Relaxed structures: Al2PSb

In Al2PSb, one Sb atom in 8 (site 2 of 2) was replaced by Ge, Te or Bi. All runs used one cell of 32 atoms, in which the atoms and the lattice relaxed.

Ge substituting for Sb (site 2 of 2) in Al2PSb (R3m), 1 in 8, spin-polarized, relaxed in r2SCAN:
{"group": "R3m", "cell": {"a": 8.158, "c": 40.583}, "sites": [["Al", "3a", 0, 0, 0.0076], ["Al", "3a", 0, 0, 0.2502], ["Al", "3a", 0, 0, 0.4956], ["Al", "3a", 0, 0, 0.7507], ["Al", "9b", 0, 0.5, 0.7507], ["Al", "9b", 0.0231, 0.5116, 0.2491], ["Al", "9b", 0.1674, 0.3348, 0.3417], ["Al", "9b", 0.1675, 0.3351, 0.8261], ["Ge", "3a", 0, 0, 0.5566], ["P", "3a", 0, 0, 0.0661], ["P", "3a", 0, 0, 0.8091], ["P", "9b", 0.1667, 0.3335, 0.3999], ["P", "9b", 0.1672, 0.3345, 0.1425], ["Sb", "3a", 0, 0, 0.3154], ["Sb", "9b", 0.001, 0.5005, 0.3144], ["Sb", "9b", 0.0042, 0.5021, 0.5584]]}

Ge substituting for Sb (site 2 of 2) in Al2PSb (R3m), 1 in 8, spin-polarized, relaxed in PBEsol:
{"group": "R3m", "cell": {"a": 8.133, "c": 40.493}, "sites": [["Al", "3a", 0, 0, 0.2492], ["Al", "3a", 0, 0, 0.5048], ["Al", "3a", 0, 0, 0.7499], ["Al", "3a", 0, 0, 0.9923], ["Al", "9b", 0.0015, 0.5007, 0.9915], ["Al", "9b", 0.0016, 0.5008, 0.5073], ["Al", "9b", 0.1668, 0.3335, 0.5826], ["Al", "9b", 0.1789, 0.3578, 0.0842], ["Ge", "3a", 0, 0, 0.4439], ["P", "3a", 0, 0, 0.1908], ["P", "3a", 0, 0, 0.9338], ["P", "9b", 0.0001, 0.5001, 0.9332], ["P", "9b", 0.0011, 0.5006, 0.1908], ["Sb", "3a", 0, 0, 0.6847], ["Sb", "9b", 0.1672, 0.3344, 0.019], ["Sb", "9b", 0.1693, 0.3386, 0.775]]}

Te substituting for Sb (site 2 of 2) in Al2PSb (R3m), 1 in 8, relaxed in r2SCAN:
{"group": "R3m", "cell": {"a": 8.242, "c": 40.297}, "sites": [["Al", "3a", 0, 0, 0.0084], ["Al", "3a", 0, 0, 0.251], ["Al", "3a", 0, 0, 0.4885], ["Al", "3a", 0, 0, 0.7501], ["Al", "9b", 0.0011, 0.5005, 0.0087], ["Al", "9b", 0.0017, 0.5008, 0.4908], ["Al", "9b", 0.1668, 0.3336, 0.0834], ["Al", "9b", 0.1722, 0.3443, 0.5843], ["P", "3a", 0, 0, 0.0671], ["P", "3a", 0, 0, 0.809], ["P", "9b", 0.0002, 0.5001, 0.8093], ["P", "9b", 0.1667, 0.3334, 0.4005], ["Sb", "3a", 0, 0, 0.3163], ["Sb", "9b", 0.0014, 0.5007, 0.3162], ["Sb", "9b", 0.1684, 0.3368, 0.8906], ["Te", "3a", 0, 0, 0.5582]]}

Te substituting for Sb (site 2 of 2) in Al2PSb (R3m), 1 in 8, relaxed in PBEsol:
{"group": "R3m", "cell": {"a": 8.223, "c": 40.147}, "sites": [["Al", "3a", 0, 0, 0.0085], ["Al", "3a", 0, 0, 0.2511], ["Al", "3a", 0, 0, 0.4885], ["Al", "3a", 0, 0, 0.7499], ["Al", "9b", 0.001, 0.5005, 0.0089], ["Al", "9b", 0.0015, 0.5008, 0.4905], ["Al", "9b", 0.1668, 0.3337, 0.0833], ["Al", "9b", 0.1723, 0.3446, 0.5842], ["P", "3a", 0, 0, 0.0674], ["P", "3a", 0, 0, 0.809], ["P", "9b", 0.0003, 0.5001, 0.8093], ["P", "9b", 0.1667, 0.3335, 0.4008], ["Sb", "3a", 0, 0, 0.3164], ["Sb", "9b", 0.0015, 0.5008, 0.3163], ["Sb", "9b", 0.1687, 0.3374, 0.8903], ["Te", "3a", 0, 0, 0.558]]}

Bi substituting for Sb (site 2 of 2) in Al2PSb (R3m), 1 in 8, relaxed in r2SCAN:
{"group": "R3m", "cell": {"a": 8.248, "c": 40.583}, "sites": [["Al", "3a", 0, 0, 0.2499], ["Al", "3a", 0, 0, 0.5085], ["Al", "3a", 0, 0, 0.7498], ["Al", "3a", 0, 0, 0.9918], ["Al", "9b", 0.005, 0.5025, 0.7493], ["Al", "9b", 0.1668, 0.3336, 0.3255], ["Al", "9b", 0.1668, 0.3336, 0.8408], ["Al", "9b", 0.1668, 0.3337, 0.5833], ["Bi", "3a", 0, 0, 0.4418], ["P", "3a", 0, 0, 0.1912], ["P", "3a", 0, 0, 0.9335], ["P", "9b", 0.1667, 0.3334, 0.267], ["P", "9b", 0.167, 0.334, 0.5247], ["Sb", "3a", 0, 0, 0.6844], ["Sb", "9b", 0.0002, 0.5001, 0.4418], ["Sb", "9b", 0.0008, 0.5004, 0.684]]}

Bi substituting for Sb (site 2 of 2) in Al2PSb (R3m), 1 in 8, relaxed in PBEsol:
{"group": "R3m", "cell": {"a": 8.225, "c": 40.472}, "sites": [["Al", "3a", 0, 0, 0.25], ["Al", "3a", 0, 0, 0.5087], ["Al", "3a", 0, 0, 0.7498], ["Al", "3a", 0, 0, 0.9917], ["Al", "9b", 0.0052, 0.5026, 0.7492], ["Al", "9b", 0.1668, 0.3337, 0.5833], ["Al", "9b", 0.1668, 0.3337, 0.8409], ["Al", "9b", 0.1669, 0.3337, 0.3254], ["Bi", "3a", 0, 0, 0.442], ["P", "3a", 0, 0, 0.1912], ["P", "3a", 0, 0, 0.9332], ["P", "9b", 0.1667, 0.3335, 0.2668], ["P", "9b", 0.167, 0.334, 0.5247], ["Sb", "3a", 0, 0, 0.6844], ["Sb", "9b", 0.0002, 0.5001, 0.442], ["Sb", "9b", 0.0008, 0.5004, 0.684]]}
